Relaxed structures: Zr4CN3

One point defect at a time was put into Zr4CN3: C-on-N antisite (site 3 of 3); Zr vacancy (site 5 of 5). The perfect cell has 32 atoms. Its lattice was held, and the atoms relaxed.

Zr4CN3 (P-1), relaxed in r2SCAN:
{"group": "P-1", "cell": {"a": 3.27, "b": 7.3, "c": 8.634, "alpha": 89.94, "beta": 79.08, "gamma": 77.06}, "sites": [["C", "2i", 0.3761, 0.8114, 0.4365], ["N", "2i", 0.1239, 0.9354, 0.8168], ["N", "2i", 0.1253, 0.4394, 0.3102], ["N", "2i", 0.3727, 0.3138, 0.9408], ["Zr", "1d", 0.5, 0, 0], ["Zr", "1h", 0.5, 0.5, 0.5], ["Zr", "2i", 0.0015, 0.2475, 0.7494], ["Zr", "2i", 0.2491, 0.1249, 0.3768], ["Zr", "2i", 0.2504, 0.6244, 0.8744]]}

Zr4CN3 (P-1), relaxed in PBEsol:
{"group": "P-1", "cell": {"a": 3.246, "b": 7.244, "c": 8.566, "alpha": 89.93, "beta": 79.08, "gamma": 77.06}, "sites": [["C", "2i", 0.3758, 0.8117, 0.4366], ["N", "2i", 0.124, 0.9358, 0.8161], ["N", "2i", 0.125, 0.4394, 0.3108], ["N", "2i", 0.373, 0.3135, 0.9405], ["Zr", "1d", 0.5, 0, 0], ["Zr", "1h", 0.5, 0.5, 0.5], ["Zr", "2i", 0.0009, 0.2479, 0.7502], ["Zr", "2i", 0.2494, 0.1252, 0.3758], ["Zr", "2i", 0.2505, 0.6242, 0.8744]]}

A neutral C-on-N antisite (site 3 of 3) in Zr4CN3 (P-1), 32-atom cell, relaxed in r2SCAN:
32
Lattice="0 -6.5403 0 7.1149 -1.6351 -0.0036 0.3702 1.6351 8.4698" pbc="T T T"
Zr 0.024 -4.904 0.007
Zr 0.014 -1.637 0.007
C 2.255 -4.905 0.505
N 2.26 -1.635 0.497
Zr 4.462 -4.905 1.059
Zr 4.48 -1.633 1.061
N 6.724 -4.899 1.546
N 6.703 -1.64 1.546
Zr 1.857 -6.534 2.113
Zr 1.861 -3.278 2.119
N 4.118 -6.548 2.632
N 4.12 -3.262 2.63
Zr 6.375 -6.538 3.189
Zr 6.373 -3.272 3.193
C 1.501 -4.906 3.71
C 1.501 -1.635 3.713
Zr 3.741 -4.903 4.224
Zr 3.74 -1.638 4.224
C 5.98 -4.905 4.77
C 5.981 -1.635 4.772
Zr 1.126 -3.272 5.283
Zr 1.128 0.003 5.28
N 3.391 -3.269 5.831
N 3.395 0 5.825
Zr 5.629 -6.54 6.336
Zr 5.631 -3.272 6.343
N 0.739 -4.914 6.914
N 0.743 -1.628 6.911
Zr 2.977 -4.893 7.41
Zr 2.979 -1.646 7.414
N 5.224 -4.914 7.964
N 5.243 -1.627 7.966

A neutral C-on-N antisite (site 3 of 3) in Zr4CN3 (P-1), 32-atom cell, relaxed in PBEsol:
32
Lattice="0 -6.4913 0 7.0602 -1.6228 -0.0039 0.3669 1.6228 8.403" pbc="T T T"
Zr 0.014 -4.867 0.004
Zr 0.012 -1.625 0.005
C 2.237 -4.869 0.502
N 2.241 -1.623 0.496
Zr 4.437 -4.868 1.053
Zr 4.447 -1.621 1.053
N 6.677 -4.864 1.54
N 6.658 -1.627 1.54
Zr 1.844 -6.488 2.095
Zr 1.848 -3.249 2.099
N 4.083 -6.497 2.614
N 4.085 -3.24 2.612
Zr 6.322 -6.49 3.156
Zr 6.32 -3.247 3.159
C 1.488 -4.869 3.679
C 1.487 -1.623 3.683
Zr 3.713 -4.867 4.191
Zr 3.713 -1.625 4.192
C 5.936 -4.868 4.732
C 5.937 -1.623 4.733
Zr 1.117 -3.248 5.249
Zr 1.118 0.003 5.246
N 3.362 -3.245 5.782
N 3.366 0 5.775
Zr 5.583 -6.492 6.293
Zr 5.585 -3.247 6.299
N 0.735 -4.875 6.855
N 0.739 -1.618 6.852
Zr 2.958 -4.86 7.348
Zr 2.96 -1.63 7.351
N 5.182 -4.875 7.898
N 5.2 -1.616 7.901

A neutral Zr vacancy (site 5 of 5) in Zr4CN3 (P-1), 32-atom cell, relaxed in r2SCAN:
{"group": "P-1", "cell": {"a": 6.54, "b": 7.3, "c": 8.634, "alpha": 89.94, "beta": 79.08, "gamma": 77.06}, "sites": [["C", "2i", 0.0618, 0.1904, 0.5666], ["C", "2i", 0.4403, 0.8104, 0.4332], ["N", "2i", 0.0642, 0.6869, 0.0578], ["N", "2i", 0.1734, 0.0686, 0.1904], ["N", "2i", 0.1862, 0.5627, 0.6915], ["N", "2i", 0.3019, 0.9354, 0.8082], ["N", "2i", 0.3131, 0.4376, 0.3081], ["N", "2i", 0.4308, 0.3331, 0.9389], ["Zr", "1a", 0, 0, 0], ["Zr", "1g", 0, 0.5, 0.5], ["Zr", "1h", 0.5, 0.5, 0.5], ["Zr", "2i", 0.1278, 0.8743, 0.6176], ["Zr", "2i", 0.1309, 0.3651, 0.1244], ["Zr", "2i", 0.2525, 0.7586, 0.2442], ["Zr", "2i", 0.254, 0.242, 0.755], ["Zr", "2i", 0.3767, 0.1222, 0.372], ["Zr", "2i", 0.3771, 0.6387, 0.8759]]}

A neutral Zr vacancy (site 5 of 5) in Zr4CN3 (P-1), 32-atom cell, relaxed in PBEsol:
{"group": "P-1", "cell": {"a": 6.491, "b": 7.244, "c": 8.566, "alpha": 89.93, "beta": 79.08, "gamma": 77.06}, "sites": [["C", "2i", 0.062, 0.1898, 0.5662], ["C", "2i", 0.4401, 0.8108, 0.4337], ["N", "2i", 0.0643, 0.6865, 0.0583], ["N", "2i", 0.1749, 0.0678, 0.1901], ["N", "2i", 0.1866, 0.5626, 0.6911], ["N", "2i", 0.303, 0.9361, 0.8086], ["N", "2i", 0.3129, 0.438, 0.3088], ["N", "2i", 0.4315, 0.3312, 0.9387], ["Zr", "1a", 0, 0, 0], ["Zr", "1g", 0, 0.5, 0.5], ["Zr", "1h", 0.5, 0.5, 0.5], ["Zr", "2i", 0.1274, 0.874, 0.6183], ["Zr", "2i", 0.1304, 0.3665, 0.1244], ["Zr", "2i", 0.2529, 0.7575, 0.2438], ["Zr", "2i", 0.2532, 0.243, 0.7554], ["Zr", "2i", 0.3767, 0.6381, 0.8756], ["Zr", "2i", 0.3769, 0.1226, 0.3712]]}
